Relaxed structures: SnSi3O8

Shear strain was applied to SnSi3O8 between [010] and [100]. The strain is the decrease of the right angle between them, in hundredths of a radian. Indices refer to the conventional cell of the ordered crystal (P2/m). On the tetragonal axes of the simpler crystal in which Si and Sn aren't told apart, [010] is of the type <001> and [100] is of the type <100>. Only the atoms relaxed in the strained cells.

SnSi3O8 (P2/m), +1.8% shear strain between [010] and [100], relaxed in PBEsol (VASP):
{"group": "P-1", "cell": {"a": 2.817, "b": 4.31, "c": 8.775, "alpha": 89.7, "beta": 89.99, "gamma": 88.97}, "sites": [["O", "2i", 0.0013, 0.6921, 0.9084], ["O", "2i", 0.0032, 0.2705, 0.6144], ["O", "2i", 0.4956, 0.1851, 0.3216], ["O", "2i", 0.4984, 0.8032, 0.1413], ["Si", "1e", 0.5, 0.5, 0], ["Si", "2i", 0.002, 0.9979, 0.7682], ["Sn", "1h", 0.5, 0.5, 0.5]]}

SnSi3O8 (P2/m), +3.6% shear strain between [010] and [100], relaxed in PBEsol (VASP):
{"group": "P-1", "cell": {"a": 2.817, "b": 4.311, "c": 8.775, "alpha": 89.7, "beta": 89.99, "gamma": 87.94}, "sites": [["O", "2i", 0.0026, 0.6926, 0.9086], ["O", "2i", 0.0064, 0.2698, 0.6141], ["O", "2i", 0.491, 0.1857, 0.3214], ["O", "2i", 0.4967, 0.8027, 0.1416], ["Si", "1e", 0.5, 0.5, 0], ["Si", "2i", 0.0041, 0.9978, 0.7682], ["Sn", "1h", 0.5, 0.5, 0.5]]}

SnSi3O8 (P2/m), +5.4% shear strain between [010] and [100], relaxed in PBEsol (VASP):
{"group": "P-1", "cell": {"a": 2.818, "b": 4.311, "c": 8.775, "alpha": 89.7, "beta": 89.98, "gamma": 86.91}, "sites": [["O", "2i", 0.0039, 0.6935, 0.9089], ["O", "2i", 0.0097, 0.2688, 0.6137], ["O", "2i", 0.4864, 0.1866, 0.3211], ["O", "2i", 0.4951, 0.8018, 0.1419], ["Si", "1e", 0.5, 0.5, 0], ["Si", "2i", 0.0062, 0.9977, 0.7682], ["Sn", "1h", 0.5, 0.5, 0.5]]}
